Relaxed structures: HfTiSe3Te

Sheets with different numbers of (100) layers were taken from layered HfTiSe3Te, stacked as in the bulk. Indices refer to the conventional cell of the ordered crystal (Pm). Each sheet stands free in vacuum, and its atoms and in-plane lattice relaxed.

A sheet of HfTiSe3Te (Pm), 1 layer, relaxed in r2SCAN+D3(BJ):
6
Lattice="3.7031 0 0 0 6.4358 0 0 0 16.3439" pbc="T T F"
Se 0 2.064 6.522
Se 1.852 5.441 6.544
Hf 1.852 3.255 8.002
Ti 0 6.401 8.023
Se 0 4.334 9.568
Te 1.852 1.031 9.84

A sheet of HfTiSe3Te (Pm), 1 layer, relaxed in rVV10:
6
Lattice="3.7356 0 0 0 6.4899 0 0 0 16.3439" pbc="T T F"
Se 0 2.081 6.493
Se 1.868 5.486 6.512
Hf 1.868 3.284 8.005
Ti 0 6.456 8.013
Se 0 4.372 9.605
Te 1.868 1.036 9.871

A sheet of HfTiSe3Te (Pm), 2 layers, relaxed in r2SCAN+D3(BJ):
12
Lattice="3.7009 0 0 0 6.4291 0 0 0 22.711" pbc="T T F"
Se 0 2.061 6.521
Se 1.85 5.43 6.536
Hf 1.85 3.253 8.001
Ti 0 6.389 8.023
Se 0 4.325 9.578
Te 1.85 1.024 9.817
Se 0 2.045 12.9
Se 1.85 5.403 12.908
Hf 1.85 3.228 14.389
Ti 0 6.372 14.378
Se 0 4.311 15.944
Te 1.85 1 16.206

A sheet of HfTiSe3Te (Pm), 2 layers, relaxed in rVV10:
12
Lattice="3.7387 0 0 0 6.4885 0 0 0 22.711" pbc="T T F"
Se 0 2.083 6.485
Se 1.869 5.48 6.496
Hf 1.869 3.288 7.994
Ti 0 6.451 8.007
Se 0 4.366 9.609
Te 1.869 1.03 9.839
Se 0 2.065 12.879
Se 1.869 5.448 12.881
Hf 1.869 3.259 14.404
Ti 0 6.434 14.372
Se 0 4.35 15.99
Te 1.869 1.001 16.245
